Relaxed structures: CBr4

Hydrostatic pressure was applied to CBr4. The atoms and the lattice relaxed at each pressure.

CBr4 (C2/c), relaxed in r2SCAN+D3(BJ) (our DFT code):
{"group": "C2/c", "cell": {"a": 21.024, "b": 11.865, "c": 20.699, "beta": 111.47}, "sites": [["Br", "8f", 0.019, 0.0344, 0.3988], ["Br", "8f", 0.0334, 0.3544, 0.3581], ["Br", "8f", 0.0564, 0.4224, 0.6075], ["Br", "8f", 0.0705, 0.1952, 0.8548], ["Br", "8f", 0.075, 0.2227, 0.0461], ["Br", "8f", 0.1025, 0.037, 0.2974], ["Br", "8f", 0.1095, 0.2171, 0.5424], ["Br", "8f", 0.1116, 0.4704, 0.7981], ["Br", "8f", 0.1369, 0.2212, 0.7037], ["Br", "8f", 0.1378, 0.4708, 0.9591], ["Br", "8f", 0.152, 0.2948, 0.2032], ["Br", "8f", 0.1768, 0.0244, 0.9566], ["Br", "8f", 0.1806, 0.0552, 0.1514], ["Br", "8f", 0.1925, 0.327, 0.393], ["Br", "8f", 0.2151, 0.3927, 0.6412], ["Br", "8f", 0.2332, 0.2784, 0.1008], ["C", "8f", 0.0917, 0.0375, 0.8767], ["C", "8f", 0.1189, 0.4349, 0.3774], ["C", "8f", 0.1295, 0.3133, 0.6234], ["C", "8f", 0.1608, 0.2122, 0.1257]]}

CBr4 (C2/c), relaxed in rVV10 (our DFT code):
{"group": "C2/c", "cell": {"a": 20.833, "b": 11.691, "c": 20.467, "beta": 111.87}, "sites": [["Br", "8f", 0.0169, 0.0369, 0.3996], ["Br", "8f", 0.0304, 0.3525, 0.3569], ["Br", "8f", 0.0554, 0.4271, 0.6076], ["Br", "8f", 0.0673, 0.2005, 0.8528], ["Br", "8f", 0.0735, 0.2195, 0.0437], ["Br", "8f", 0.1015, 0.038, 0.2947], ["Br", "8f", 0.1081, 0.2151, 0.5398], ["Br", "8f", 0.1117, 0.4685, 0.7964], ["Br", "8f", 0.138, 0.2188, 0.706], ["Br", "8f", 0.1392, 0.4694, 0.9619], ["Br", "8f", 0.1525, 0.2965, 0.205], ["Br", "8f", 0.1783, 0.027, 0.9583], ["Br", "8f", 0.1834, 0.0497, 0.1534], ["Br", "8f", 0.1934, 0.3209, 0.3936], ["Br", "8f", 0.218, 0.3951, 0.6419], ["Br", "8f", 0.2353, 0.2806, 0.0998], ["C", "8f", 0.0902, 0.039, 0.876], ["C", "8f", 0.1188, 0.4338, 0.3777], ["C", "8f", 0.1299, 0.3139, 0.6233], ["C", "8f", 0.162, 0.2105, 0.126]]}

CBr4 (C2/c), relaxed in r2SCAN+rVV10 (our DFT code):
{"group": "C2/c", "cell": {"a": 20.844, "b": 11.741, "c": 20.501, "beta": 111.61}, "sites": [["Br", "8f", 0.0171, 0.0338, 0.3987], ["Br", "8f", 0.033, 0.3513, 0.3568], ["Br", "8f", 0.0549, 0.4236, 0.6063], ["Br", "8f", 0.0705, 0.1968, 0.8544], ["Br", "8f", 0.0752, 0.2245, 0.0448], ["Br", "8f", 0.1018, 0.0387, 0.2968], ["Br", "8f", 0.1103, 0.2176, 0.5414], ["Br", "8f", 0.1119, 0.4697, 0.7977], ["Br", "8f", 0.1366, 0.2208, 0.7041], ["Br", "8f", 0.137, 0.4711, 0.96], ["Br", "8f", 0.1528, 0.2964, 0.2038], ["Br", "8f", 0.1767, 0.0229, 0.9578], ["Br", "8f", 0.1803, 0.0533, 0.1516], ["Br", "8f", 0.1941, 0.326, 0.3941], ["Br", "8f", 0.2157, 0.3959, 0.6425], ["Br", "8f", 0.2354, 0.2774, 0.101], ["C", "8f", 0.0909, 0.0373, 0.8767], ["C", "8f", 0.119, 0.4339, 0.3774], ["C", "8f", 0.1294, 0.3145, 0.6232], ["C", "8f", 0.1616, 0.2122, 0.1257]]}

CBr4 (C2/c), relaxed in HSE06+D3(BJ) (our DFT code):
{"group": "C2/c", "cell": {"a": 20.988, "b": 11.751, "c": 20.591, "beta": 112.0}, "sites": [["Br", "8f", 0.0179, 0.0321, 0.3984], ["Br", "8f", 0.0338, 0.3512, 0.357], ["Br", "8f", 0.0557, 0.4227, 0.6047], ["Br", "8f", 0.07, 0.1955, 0.8537], ["Br", "8f", 0.0764, 0.223, 0.0461], ["Br", "8f", 0.1005, 0.0389, 0.2975], ["Br", "8f", 0.1108, 0.217, 0.5428], ["Br", "8f", 0.1119, 0.4726, 0.7985], ["Br", "8f", 0.1361, 0.4715, 0.9587], ["Br", "8f", 0.1367, 0.2239, 0.7036], ["Br", "8f", 0.154, 0.2959, 0.2031], ["Br", "8f", 0.1756, 0.0238, 0.9566], ["Br", "8f", 0.1815, 0.0547, 0.1521], ["Br", "8f", 0.193, 0.3263, 0.3957], ["Br", "8f", 0.2145, 0.3955, 0.6418], ["Br", "8f", 0.2345, 0.2764, 0.1013], ["C", "8f", 0.0905, 0.0374, 0.8763], ["C", "8f", 0.1187, 0.4331, 0.3777], ["C", "8f", 0.1295, 0.3148, 0.623], ["C", "8f", 0.1621, 0.212, 0.126]]}

CBr4 (C2/c), relaxed in rev-vdW-DF2 (CP2K):
{"group": "C2/c", "cell": {"a": 21.057, "b": 11.835, "c": 20.638, "beta": 111.74}, "sites": [["Br", "8f", 0.0146, 0.0317, 0.3986], ["Br", "8f", 0.0329, 0.3478, 0.3554], ["Br", "8f", 0.0531, 0.4244, 0.6039], ["Br", "8f", 0.0713, 0.1983, 0.854], ["Br", "8f", 0.0755, 0.2268, 0.043], ["Br", "8f", 0.1005, 0.0418, 0.296], ["Br", "8f", 0.1123, 0.218, 0.5403], ["Br", "8f", 0.1128, 0.469, 0.7974], ["Br", "8f", 0.1355, 0.4713, 0.9611], ["Br", "8f", 0.1356, 0.2211, 0.7043], ["Br", "8f", 0.1539, 0.2984, 0.2044], ["Br", "8f", 0.1764, 0.0203, 0.9592], ["Br", "8f", 0.179, 0.051, 0.1514], ["Br", "8f", 0.1961, 0.3257, 0.3961], ["Br", "8f", 0.2161, 0.3997, 0.644], ["Br", "8f", 0.2378, 0.2746, 0.1014], ["C", "8f", 0.0902, 0.0366, 0.8767], ["C", "8f", 0.1192, 0.433, 0.3778], ["C", "8f", 0.1294, 0.3159, 0.6227], ["C", "8f", 0.1622, 0.2121, 0.1255]]}

CBr4 (C2/c), at 2 GPa, relaxed in r2SCAN+D3(BJ) (our DFT code):
{"group": "C2/c", "cell": {"a": 20.163, "b": 11.217, "c": 19.758, "beta": 112.49}, "sites": [["Br", "8f", 0.0097, 0.027, 0.3987], ["Br", "8f", 0.0313, 0.3341, 0.3527], ["Br", "8f", 0.0488, 0.4316, 0.5996], ["Br", "8f", 0.0702, 0.2064, 0.8529], ["Br", "8f", 0.0762, 0.2287, 0.0413], ["Br", "8f", 0.0984, 0.0421, 0.2946], ["Br", "8f", 0.1111, 0.4726, 0.7951], ["Br", "8f", 0.1133, 0.2203, 0.5388], ["Br", "8f", 0.1341, 0.4751, 0.9622], ["Br", "8f", 0.1346, 0.2249, 0.7057], ["Br", "8f", 0.158, 0.298, 0.2073], ["Br", "8f", 0.1762, 0.019, 0.9622], ["Br", "8f", 0.1811, 0.0427, 0.1523], ["Br", "8f", 0.1995, 0.3185, 0.3988], ["Br", "8f", 0.2172, 0.4113, 0.6467], ["Br", "8f", 0.2432, 0.2714, 0.1018], ["C", "8f", 0.0879, 0.0393, 0.8768], ["C", "8f", 0.1187, 0.4254, 0.3774], ["C", "8f", 0.1288, 0.3226, 0.6223], ["C", "8f", 0.1655, 0.2095, 0.1261]]}

CBr4 (C2/c), at 2 GPa, relaxed in rVV10 (our DFT code):
{"group": "C2/c", "cell": {"a": 20.161, "b": 11.174, "c": 19.754, "beta": 112.81}, "sites": [["Br", "8f", 0.0082, 0.0283, 0.3993], ["Br", "8f", 0.0291, 0.3327, 0.3517], ["Br", "8f", 0.0481, 0.4348, 0.5994], ["Br", "8f", 0.0683, 0.2097, 0.8516], ["Br", "8f", 0.0752, 0.2271, 0.0397], ["Br", "8f", 0.0979, 0.0432, 0.293], ["Br", "8f", 0.1111, 0.4715, 0.794], ["Br", "8f", 0.1121, 0.2188, 0.5373], ["Br", "8f", 0.1349, 0.4742, 0.9638], ["Br", "8f", 0.1354, 0.2239, 0.7072], ["Br", "8f", 0.1583, 0.2995, 0.2083], ["Br", "8f", 0.1773, 0.0202, 0.9635], ["Br", "8f", 0.1829, 0.0393, 0.1535], ["Br", "8f", 0.2, 0.3144, 0.3992], ["Br", "8f", 0.2191, 0.4129, 0.647], ["Br", "8f", 0.2445, 0.2729, 0.1011], ["C", "8f", 0.087, 0.0399, 0.8765], ["C", "8f", 0.1185, 0.4244, 0.3775], ["C", "8f", 0.1291, 0.3232, 0.6222], ["C", "8f", 0.1663, 0.2087, 0.1262]]}

CBr4 (C2/c), at 2 GPa, relaxed in r2SCAN+rVV10 (our DFT code):
{"group": "C2/c", "cell": {"a": 20.083, "b": 11.168, "c": 19.676, "beta": 112.54}, "sites": [["Br", "8f", 0.0088, 0.0267, 0.3988], ["Br", "8f", 0.0308, 0.3328, 0.3525], ["Br", "8f", 0.0485, 0.4326, 0.5995], ["Br", "8f", 0.0697, 0.2074, 0.8527], ["Br", "8f", 0.0763, 0.2289, 0.0407], ["Br", "8f", 0.0981, 0.0422, 0.2942], ["Br", "8f", 0.1109, 0.4727, 0.7947], ["Br", "8f", 0.1133, 0.2207, 0.5384], ["Br", "8f", 0.1341, 0.4754, 0.9626], ["Br", "8f", 0.1348, 0.2249, 0.706], ["Br", "8f", 0.1583, 0.2979, 0.2077], ["Br", "8f", 0.1762, 0.0189, 0.9627], ["Br", "8f", 0.1815, 0.0416, 0.1522], ["Br", "8f", 0.1999, 0.3175, 0.3989], ["Br", "8f", 0.2176, 0.4128, 0.647], ["Br", "8f", 0.244, 0.2713, 0.1017], ["C", "8f", 0.0874, 0.0395, 0.8768], ["C", "8f", 0.1186, 0.4247, 0.3773], ["C", "8f", 0.1289, 0.3234, 0.6224], ["C", "8f", 0.1659, 0.2092, 0.126]]}

CBr4 (C2/c), at 2 GPa, relaxed in HSE06+D3(BJ) (our DFT code):
{"group": "C2/c", "cell": {"a": 20.077, "b": 11.132, "c": 19.65, "beta": 112.72}, "sites": [["Br", "8f", 0.0097, 0.0259, 0.3987], ["Br", "8f", 0.0312, 0.3337, 0.3527], ["Br", "8f", 0.049, 0.4319, 0.5986], ["Br", "8f", 0.0701, 0.2062, 0.8525], ["Br", "8f", 0.0767, 0.2286, 0.0418], ["Br", "8f", 0.0979, 0.0428, 0.2948], ["Br", "8f", 0.1109, 0.4737, 0.7952], ["Br", "8f", 0.1133, 0.2196, 0.5391], ["Br", "8f", 0.1338, 0.475, 0.9618], ["Br", "8f", 0.1343, 0.2261, 0.7055], ["Br", "8f", 0.1592, 0.2985, 0.2073], ["Br", "8f", 0.176, 0.0191, 0.962], ["Br", "8f", 0.1816, 0.0428, 0.1528], ["Br", "8f", 0.1991, 0.3181, 0.3994], ["Br", "8f", 0.2169, 0.4113, 0.6465], ["Br", "8f", 0.2433, 0.2704, 0.1017], ["C", "8f", 0.0877, 0.0392, 0.8767], ["C", "8f", 0.1184, 0.425, 0.3774], ["C", "8f", 0.1287, 0.3227, 0.6221], ["C", "8f", 0.166, 0.2095, 0.1263]]}

CBr4 (C2/c), at 4 GPa, relaxed in r2SCAN+D3(BJ) (our DFT code):
{"group": "C2/c", "cell": {"a": 19.707, "b": 10.913, "c": 19.294, "beta": 112.89}, "sites": [["Br", "8f", 0.0059, 0.0253, 0.3994], ["Br", "8f", 0.0289, 0.3272, 0.3513], ["Br", "8f", 0.0469, 0.4366, 0.5983], ["Br", "8f", 0.0678, 0.2116, 0.8515], ["Br", "8f", 0.0762, 0.2293, 0.039], ["Br", "8f", 0.0969, 0.0429, 0.2927], ["Br", "8f", 0.1098, 0.4737, 0.793], ["Br", "8f", 0.1132, 0.2209, 0.537], ["Br", "8f", 0.1343, 0.4759, 0.9638], ["Br", "8f", 0.1351, 0.2253, 0.7074], ["Br", "8f", 0.16, 0.2979, 0.2092], ["Br", "8f", 0.1763, 0.0184, 0.9643], ["Br", "8f", 0.1834, 0.0369, 0.1528], ["Br", "8f", 0.2011, 0.3129, 0.4], ["Br", "8f", 0.2191, 0.4177, 0.6482], ["Br", "8f", 0.2469, 0.2706, 0.1011], ["C", "8f", 0.0858, 0.0405, 0.8766], ["C", "8f", 0.118, 0.4216, 0.3772], ["C", "8f", 0.1291, 0.3258, 0.6224], ["C", "8f", 0.1677, 0.2078, 0.126]]}

CBr4 (C2/c), at 4 GPa, relaxed in rVV10 (our DFT code):
{"group": "C2/c", "cell": {"a": 19.756, "b": 10.904, "c": 19.344, "beta": 113.15}, "sites": [["Br", "8f", 0.0044, 0.0259, 0.3998], ["Br", "8f", 0.0273, 0.3255, 0.3505], ["Br", "8f", 0.0461, 0.439, 0.5979], ["Br", "8f", 0.0665, 0.2143, 0.8506], ["Br", "8f", 0.0755, 0.2286, 0.0377], ["Br", "8f", 0.0965, 0.0439, 0.2915], ["Br", "8f", 0.1098, 0.4728, 0.7921], ["Br", "8f", 0.1124, 0.2198, 0.5358], ["Br", "8f", 0.135, 0.4753, 0.9651], ["Br", "8f", 0.1357, 0.2245, 0.7087], ["Br", "8f", 0.1603, 0.2991, 0.2101], ["Br", "8f", 0.1771, 0.0187, 0.9654], ["Br", "8f", 0.1848, 0.034, 0.1537], ["Br", "8f", 0.2017, 0.3097, 0.4005], ["Br", "8f", 0.2206, 0.4194, 0.6486], ["Br", "8f", 0.2482, 0.2715, 0.1006], ["C", "8f", 0.085, 0.0409, 0.8764], ["C", "8f", 0.1179, 0.4206, 0.3772], ["C", "8f", 0.1292, 0.3264, 0.6223], ["C", "8f", 0.1685, 0.2072, 0.1262]]}

CBr4 (C2/c), at 4 GPa, relaxed in r2SCAN+rVV10 (our DFT code):
{"group": "C2/c", "cell": {"a": 19.656, "b": 10.879, "c": 19.242, "beta": 112.92}, "sites": [["Br", "8f", 0.0053, 0.0251, 0.3995], ["Br", "8f", 0.0286, 0.3262, 0.3511], ["Br", "8f", 0.0466, 0.4374, 0.5983], ["Br", "8f", 0.0673, 0.2124, 0.8514], ["Br", "8f", 0.0763, 0.2295, 0.0387], ["Br", "8f", 0.0967, 0.0427, 0.2924], ["Br", "8f", 0.1098, 0.4739, 0.7928], ["Br", "8f", 0.1131, 0.2212, 0.5367], ["Br", "8f", 0.1344, 0.4762, 0.9642], ["Br", "8f", 0.1353, 0.2254, 0.7077], ["Br", "8f", 0.1603, 0.2977, 0.2095], ["Br", "8f", 0.1762, 0.0183, 0.9645], ["Br", "8f", 0.1838, 0.036, 0.1528], ["Br", "8f", 0.2013, 0.3119, 0.4001], ["Br", "8f", 0.2194, 0.4188, 0.6484], ["Br", "8f", 0.2475, 0.2706, 0.101], ["C", "8f", 0.0854, 0.0408, 0.8766], ["C", "8f", 0.118, 0.4209, 0.3772], ["C", "8f", 0.1292, 0.3264, 0.6224], ["C", "8f", 0.168, 0.2075, 0.126]]}

CBr4 (C2/c), at 4 GPa, relaxed in HSE06+D3(BJ) (our DFT code):
{"group": "C2/c", "cell": {"a": 19.597, "b": 10.83, "c": 19.169, "beta": 113.02}, "sites": [["Br", "8f", 0.0061, 0.0247, 0.3995], ["Br", "8f", 0.0288, 0.3274, 0.3513], ["Br", "8f", 0.0471, 0.4368, 0.5977], ["Br", "8f", 0.0679, 0.2114, 0.8513], ["Br", "8f", 0.0764, 0.2293, 0.0394], ["Br", "8f", 0.0966, 0.0433, 0.2929], ["Br", "8f", 0.1097, 0.4742, 0.7932], ["Br", "8f", 0.1132, 0.2204, 0.5372], ["Br", "8f", 0.1342, 0.4757, 0.9636], ["Br", "8f", 0.1348, 0.2259, 0.7073], ["Br", "8f", 0.1607, 0.2984, 0.2091], ["Br", "8f", 0.1762, 0.0184, 0.9641], ["Br", "8f", 0.1836, 0.0371, 0.1531], ["Br", "8f", 0.2007, 0.3127, 0.4003], ["Br", "8f", 0.2191, 0.4173, 0.6481], ["Br", "8f", 0.2467, 0.27, 0.1009], ["C", "8f", 0.0858, 0.0404, 0.8766], ["C", "8f", 0.1179, 0.4216, 0.3772], ["C", "8f", 0.1291, 0.3257, 0.6223], ["C", "8f", 0.1678, 0.2079, 0.1261]]}

CBr4 (C2/c), at 6 GPa, relaxed in r2SCAN+D3(BJ) (our DFT code):
{"group": "C2/c", "cell": {"a": 19.385, "b": 10.7, "c": 18.975, "beta": 113.15}, "sites": [["Br", "8f", 0.0032, 0.0241, 0.4], ["Br", "8f", 0.0272, 0.3224, 0.3504], ["Br", "8f", 0.0456, 0.4401, 0.5976], ["Br", "8f", 0.066, 0.2153, 0.8507], ["Br", "8f", 0.0762, 0.2299, 0.0375], ["Br", "8f", 0.0959, 0.0431, 0.2913], ["Br", "8f", 0.1089, 0.4744, 0.7916], ["Br", "8f", 0.1128, 0.2213, 0.5358], ["Br", "8f", 0.1347, 0.4765, 0.965], ["Br", "8f", 0.1356, 0.2255, 0.7088], ["Br", "8f", 0.1614, 0.2976, 0.2105], ["Br", "8f", 0.1763, 0.0178, 0.9656], ["Br", "8f", 0.1854, 0.0329, 0.1532], ["Br", "8f", 0.2021, 0.3088, 0.4007], ["Br", "8f", 0.2205, 0.422, 0.6491], ["Br", "8f", 0.2494, 0.2702, 0.1004], ["C", "8f", 0.0843, 0.0414, 0.8765], ["C", "8f", 0.1176, 0.4189, 0.377], ["C", "8f", 0.1293, 0.328, 0.6225], ["C", "8f", 0.1693, 0.2067, 0.126]]}

CBr4 (C2/c), at 6 GPa, relaxed in rVV10 (our DFT code):
{"group": "C2/c", "cell": {"a": 19.46, "b": 10.709, "c": 19.057, "beta": 113.4}, "sites": [["Br", "8f", 0.0018, 0.0243, 0.4003], ["Br", "8f", 0.0258, 0.3205, 0.3497], ["Br", "8f", 0.0448, 0.4424, 0.5972], ["Br", "8f", 0.0648, 0.2177, 0.8499], ["Br", "8f", 0.0756, 0.2297, 0.0364], ["Br", "8f", 0.0956, 0.044, 0.2903], ["Br", "8f", 0.1086, 0.4738, 0.7906], ["Br", "8f", 0.1121, 0.2203, 0.5348], ["Br", "8f", 0.1353, 0.476, 0.9661], ["Br", "8f", 0.1361, 0.2248, 0.7099], ["Br", "8f", 0.1617, 0.2986, 0.2114], ["Br", "8f", 0.177, 0.0178, 0.9666], ["Br", "8f", 0.1866, 0.0303, 0.1539], ["Br", "8f", 0.2027, 0.306, 0.4011], ["Br", "8f", 0.2218, 0.4237, 0.6495], ["Br", "8f", 0.2494, 0.2291, 0.9], ["C", "8f", 0.0835, 0.0418, 0.8763], ["C", "8f", 0.1174, 0.4179, 0.377], ["C", "8f", 0.1294, 0.3286, 0.6224], ["C", "8f", 0.17, 0.2063, 0.1261]]}

CBr4 (C2/c), at 6 GPa, relaxed in r2SCAN+rVV10 (our DFT code):
{"group": "C2/c", "cell": {"a": 19.347, "b": 10.675, "c": 18.941, "beta": 113.18}, "sites": [["Br", "8f", 0.0027, 0.0238, 0.4], ["Br", "8f", 0.027, 0.3214, 0.3503], ["Br", "8f", 0.0454, 0.441, 0.5976], ["Br", "8f", 0.0656, 0.216, 0.8506], ["Br", "8f", 0.0763, 0.23, 0.0373], ["Br", "8f", 0.0958, 0.0429, 0.2911], ["Br", "8f", 0.1087, 0.4747, 0.7914], ["Br", "8f", 0.1127, 0.2215, 0.5356], ["Br", "8f", 0.1349, 0.4767, 0.9653], ["Br", "8f", 0.1358, 0.2256, 0.709], ["Br", "8f", 0.1616, 0.2973, 0.2107], ["Br", "8f", 0.1762, 0.0177, 0.9658], ["Br", "8f", 0.1858, 0.0321, 0.1532], ["Br", "8f", 0.2023, 0.3079, 0.4008], ["Br", "8f", 0.2208, 0.4229, 0.6492], ["Br", "8f", 0.2499, 0.2702, 0.1004], ["C", "8f", 0.0839, 0.0417, 0.8764], ["C", "8f", 0.1175, 0.4183, 0.377], ["C", "8f", 0.1293, 0.3285, 0.6225], ["C", "8f", 0.1696, 0.2064, 0.126]]}

CBr4 (C2/c), at 6 GPa, relaxed in HSE06+D3(BJ) (our DFT code):
{"group": "C2/c", "cell": {"a": 19.26, "b": 10.618, "c": 18.838, "beta": 113.24}, "sites": [["Br", "8f", 0.0035, 0.0235, 0.4001], ["Br", "8f", 0.0271, 0.3227, 0.3504], ["Br", "8f", 0.0458, 0.4402, 0.5972], ["Br", "8f", 0.0662, 0.2151, 0.8505], ["Br", "8f", 0.0763, 0.23, 0.0377], ["Br", "8f", 0.0958, 0.0435, 0.2915], ["Br", "8f", 0.1088, 0.4747, 0.7917], ["Br", "8f", 0.1129, 0.2208, 0.5359], ["Br", "8f", 0.1346, 0.4762, 0.9649], ["Br", "8f", 0.1353, 0.2258, 0.7086], ["Br", "8f", 0.1618, 0.2981, 0.2104], ["Br", "8f", 0.1764, 0.0176, 0.9655], ["Br", "8f", 0.1853, 0.0331, 0.1533], ["Br", "8f", 0.2018, 0.3088, 0.401], ["Br", "8f", 0.2205, 0.4215, 0.649], ["Br", "8f", 0.2492, 0.2697, 0.1002], ["C", "8f", 0.0844, 0.0412, 0.8765], ["C", "8f", 0.1174, 0.419, 0.377], ["C", "8f", 0.1293, 0.3278, 0.6224], ["C", "8f", 0.1693, 0.2069, 0.126]]}

CBr4 (C2/c), at 8 GPa, relaxed in r2SCAN+D3(BJ) (our DFT code):
{"group": "C2/c", "cell": {"a": 19.133, "b": 10.534, "c": 18.733, "beta": 113.35}, "sites": [["Br", "8f", 0.0011, 0.023, 0.4004], ["Br", "8f", 0.0259, 0.3185, 0.3497], ["Br", "8f", 0.0447, 0.4431, 0.5972], ["Br", "8f", 0.0645, 0.2182, 0.85], ["Br", "8f", 0.0763, 0.2305, 0.0364], ["Br", "8f", 0.0953, 0.0431, 0.2903], ["Br", "8f", 0.108, 0.4751, 0.7904], ["Br", "8f", 0.1124, 0.2215, 0.5349], ["Br", "8f", 0.1352, 0.4769, 0.9659], ["Br", "8f", 0.136, 0.2256, 0.7099], ["Br", "8f", 0.1623, 0.2972, 0.2116], ["Br", "8f", 0.1763, 0.0171, 0.9666], ["Br", "8f", 0.187, 0.0298, 0.1535], ["Br", "8f", 0.2028, 0.3055, 0.4012], ["Br", "8f", 0.2216, 0.4254, 0.6498], ["Br", "8f", 0.2487, 0.2301, 0.9001], ["C", "8f", 0.0831, 0.0421, 0.8763], ["C", "8f", 0.1172, 0.4167, 0.3769], ["C", "8f", 0.1294, 0.3296, 0.6226], ["C", "8f", 0.1705, 0.2058, 0.126]]}

CBr4 (C2/c), at 8 GPa, relaxed in rVV10 (our DFT code):
{"group": "C2/c", "cell": {"a": 19.225, "b": 10.554, "c": 18.833, "beta": 113.59}, "sites": [["Br", "8f", 0.0003, 0.023, 0.0993], ["Br", "8f", 0.0246, 0.3166, 0.3491], ["Br", "8f", 0.0439, 0.4451, 0.5968], ["Br", "8f", 0.0634, 0.2204, 0.8493], ["Br", "8f", 0.0757, 0.2305, 0.0354], ["Br", "8f", 0.0949, 0.044, 0.2893], ["Br", "8f", 0.1077, 0.4746, 0.7895], ["Br", "8f", 0.1117, 0.2208, 0.534], ["Br", "8f", 0.1358, 0.4765, 0.9669], ["Br", "8f", 0.1364, 0.225, 0.7109], ["Br", "8f", 0.1626, 0.298, 0.2124], ["Br", "8f", 0.1769, 0.0169, 0.9676], ["Br", "8f", 0.1882, 0.0275, 0.1541], ["Br", "8f", 0.2034, 0.303, 0.4016], ["Br", "8f", 0.2227, 0.4271, 0.6502], ["Br", "8f", 0.2476, 0.2296, 0.9005], ["C", "8f", 0.0824, 0.0424, 0.8762], ["C", "8f", 0.117, 0.4157, 0.3768], ["C", "8f", 0.1294, 0.3303, 0.6226], ["C", "8f", 0.1712, 0.2055, 0.1261]]}

CBr4 (C2/c), at 8 GPa, relaxed in r2SCAN+rVV10 (our DFT code):
{"group": "C2/c", "cell": {"a": 19.103, "b": 10.514, "c": 18.708, "beta": 113.38}, "sites": [["Br", "8f", 0.0006, 0.0227, 0.4005], ["Br", "8f", 0.0257, 0.3176, 0.3496], ["Br", "8f", 0.0445, 0.4438, 0.5972], ["Br", "8f", 0.0641, 0.2188, 0.8499], ["Br", "8f", 0.0763, 0.2306, 0.0362], ["Br", "8f", 0.0951, 0.043, 0.2901], ["Br", "8f", 0.1078, 0.4753, 0.7902], ["Br", "8f", 0.1122, 0.2218, 0.5347], ["Br", "8f", 0.1353, 0.4772, 0.9661], ["Br", "8f", 0.1362, 0.2258, 0.7101], ["Br", "8f", 0.1625, 0.2969, 0.2117], ["Br", "8f", 0.1762, 0.017, 0.9668], ["Br", "8f", 0.1874, 0.0292, 0.1535], ["Br", "8f", 0.203, 0.3048, 0.4012], ["Br", "8f", 0.2217, 0.4262, 0.6499], ["Br", "8f", 0.2483, 0.2302, 0.9002], ["C", "8f", 0.0828, 0.0423, 0.8763], ["C", "8f", 0.1172, 0.4162, 0.3768], ["C", "8f", 0.1294, 0.3301, 0.6227], ["C", "8f", 0.1708, 0.2056, 0.126]]}

CBr4 (C2/c), at 8 GPa, relaxed in HSE06+D3(BJ) (our DFT code):
{"group": "C2/c", "cell": {"a": 18.999, "b": 10.453, "c": 18.586, "beta": 113.42}, "sites": [["Br", "8f", 0.0014, 0.0226, 0.4006], ["Br", "8f", 0.0257, 0.3189, 0.3497], ["Br", "8f", 0.0449, 0.443, 0.5968], ["Br", "8f", 0.0648, 0.2179, 0.8499], ["Br", "8f", 0.0762, 0.2307, 0.0365], ["Br", "8f", 0.0952, 0.0435, 0.2904], ["Br", "8f", 0.108, 0.4752, 0.7905], ["Br", "8f", 0.1125, 0.2212, 0.535], ["Br", "8f", 0.1351, 0.4767, 0.9658], ["Br", "8f", 0.1357, 0.2258, 0.7097], ["Br", "8f", 0.1627, 0.2977, 0.2115], ["Br", "8f", 0.1764, 0.017, 0.9666], ["Br", "8f", 0.1868, 0.0301, 0.1536], ["Br", "8f", 0.2026, 0.3056, 0.4014], ["Br", "8f", 0.2216, 0.4248, 0.6498], ["Br", "8f", 0.2489, 0.2305, 0.9003], ["C", "8f", 0.0833, 0.0418, 0.8763], ["C", "8f", 0.1171, 0.417, 0.3769], ["C", "8f", 0.1294, 0.3294, 0.6226], ["C", "8f", 0.1704, 0.206, 0.1259]]}

CBr4 (C2/c), at 8 GPa, relaxed in rev-vdW-DF2 (CP2K):
{"group": "C2/c", "cell": {"a": 19.237, "b": 10.533, "c": 18.846, "beta": 113.83}, "sites": [["Br", "8f", 0.0022, 0.0207, 0.0994], ["Br", "8f", 0.0241, 0.3126, 0.3489], ["Br", "8f", 0.0438, 0.4485, 0.5967], ["Br", "8f", 0.0622, 0.2226, 0.8496], ["Br", "8f", 0.0766, 0.2309, 0.035], ["Br", "8f", 0.0939, 0.0428, 0.289], ["Br", "8f", 0.1069, 0.4773, 0.7889], ["Br", "8f", 0.1114, 0.2225, 0.5339], ["Br", "8f", 0.1362, 0.4787, 0.9672], ["Br", "8f", 0.1364, 0.2267, 0.7115], ["Br", "8f", 0.1643, 0.296, 0.2132], ["Br", "8f", 0.1759, 0.0168, 0.9681], ["Br", "8f", 0.1899, 0.0253, 0.1536], ["Br", "8f", 0.2034, 0.2993, 0.4018], ["Br", "8f", 0.2228, 0.4306, 0.6507], ["Br", "8f", 0.2458, 0.231, 0.9006], ["C", "8f", 0.0812, 0.0434, 0.8761], ["C", "8f", 0.1167, 0.4129, 0.3766], ["C", "8f", 0.1294, 0.3324, 0.623], ["C", "8f", 0.1726, 0.2046, 0.1261]]}
